ScHgGe (F-43m)

This crystal was derived from ScAuGe (F-43m) by replacing Au by Hg.

Structure relaxed by PBE in the program VASP. Relaxed separately: the machine-learned potential PET-MAD-S 1.6 and r2SCAN (GPAW).

Computing times, on virtual CPUs of a shared server
Method | k-points | One run
PBE (VASP) | 10×10×10 | not given
r2SCAN (GPAW) | 10×10×10 | 2.1 min on 2 CPUs
PET-MAD-S 1.6 | n/a | under 1 s on 1 CPU
One run is the wall time to compute the 3-atom cell from scratch, at fixed geometry with those k-points, plus any analysis of its bands, orbitals and charges, which differs between methods.

A machine-learned potential finds that this structure, once disturbed, distorts and gains at least 90 meV per atom. The density of states is a broadened average over interpolated bands, and can be 20% or more from the value at the Fermi level itself. The Fermi velocity is from interpolated bands, which at times puts it 10 to 20% too low.

data_ScHgGe
_symmetry_space_group_name_H-M 'F-43m'
_symmetry_Int_Tables_number 216
_cell_length_a 6.541
_cell_length_b 6.541
_cell_length_c 6.541
_cell_angle_alpha 90
_cell_angle_beta 90
_cell_angle_gamma 90
loop_
_atom_site_label
_atom_site_fract_x
_atom_site_fract_y
_atom_site_fract_z
Sc1 0.25 0.25 0.25
Ge1 0.25 0.25 0.75
Hg1 0 0 0.5

Property | Method and value
Formation energy (eV/atom) | PBE gives −0.109, PET-MAD-S 1.6 gives −0.199
Volume per atom (Å³) | PBE gives 23.32, PET-MAD-S 1.6 gives 22.39, r2SCAN gives 22.61
Density of states at E_F (states/eV per atom) | PBE gives 0.72, r2SCAN gives 0.69
Highest phonon at Γ (cm⁻¹) | PBE gives 180, PET-MAD-S 1.6 gives 185
Mean Fermi velocity (10⁵ m/s) | PBE gives 4.3, r2SCAN gives 4.5

It has no band gap in PBE.

At 0 K, PBE finds it unstable against strain.